Relaxed structures: NbNiAl2

The amount of Ta in NbNiAl2 was varied, by putting it in place of one Nb atom in cells of 36 and 20 atoms. In each cell the atoms and the lattice relaxed.

Ta substituting for Nb in NbNiAl2 (I-4m2), 11.1% Ta, relaxed in PBEsol:
{"group": "I-4m2", "cell": {"a": 11.335, "c": 8.071}, "sites": [["Al", "2b", 0, 0, 0.5], ["Al", "2c", 0, 0.5, 0.25], ["Al", "8g", 0.1679, 0.1679, 0], ["Al", "8h", 0.1675, 0.3325, 0.75], ["Al", "8i", 0, 0.168, 0.2501], ["Al", "8i", 0, 0.3323, 0.5007], ["Nb", "8g", 0.1656, 0.1656, 0.5], ["Nb", "8i", 0, 0.335, 0.9986], ["Ni", "2d", 0, 0.5, 0.75], ["Ni", "8h", 0.1669, 0.3331, 0.25], ["Ni", "8i", 0, 0.1641, 0.7598], ["Ta", "2a", 0, 0, 0]]}

Ta substituting for Nb in NbNiAl2 (I-4m2), 11.1% Ta, relaxed in r2SCAN:
{"group": "I-4m2", "cell": {"a": 11.371, "c": 8.104}, "sites": [["Al", "2b", 0, 0, 0.5], ["Al", "2c", 0, 0.5, 0.25], ["Al", "8g", 0.1679, 0.1679, 0], ["Al", "8h", 0.1676, 0.3324, 0.75], ["Al", "8i", 0, 0.1678, 0.2502], ["Al", "8i", 0, 0.3322, 0.5007], ["Nb", "8g", 0.1656, 0.1656, 0.5], ["Nb", "8i", 0, 0.3351, 0.9984], ["Ni", "2d", 0, 0.5, 0.75], ["Ni", "8h", 0.1671, 0.3329, 0.25], ["Ni", "8i", 0, 0.1639, 0.761], ["Ta", "2a", 0, 0, 0]]}

Ta substituting for Nb in NbNiAl2 (I-4m2), 20% Ta, relaxed in PBEsol:
{"group": "I-4", "cell": {"a": 8.436, "c": 8.099}, "sites": [["Al", "2b", 0, 0, 0.5], ["Al", "2c", 0, 0.5, 0.25], ["Al", "8g", 0.0992, 0.2023, 0.7498], ["Al", "8g", 0.1, 0.6982, 0.0014], ["Nb", "8g", 0.0999, 0.7015, 0.4987], ["Ni", "2d", 0, 0.5, 0.75], ["Ni", "8g", 0.0984, 0.1971, 0.242], ["Ta", "2a", 0, 0, 0]]}

Ta substituting for Nb in NbNiAl2 (I-4m2), 20% Ta, relaxed in r2SCAN:
{"group": "I-4", "cell": {"a": 8.465, "c": 8.124}, "sites": [["Al", "2b", 0, 0, 0.5], ["Al", "2c", 0, 0.5, 0.25], ["Al", "8g", 0.0989, 0.2022, 0.7499], ["Al", "8g", 0.1001, 0.6983, 0.0016], ["Nb", "8g", 0.1, 0.7015, 0.4986], ["Ni", "2d", 0, 0.5, 0.75], ["Ni", "8g", 0.0982, 0.1967, 0.2415], ["Ta", "2a", 0, 0, 0]]}
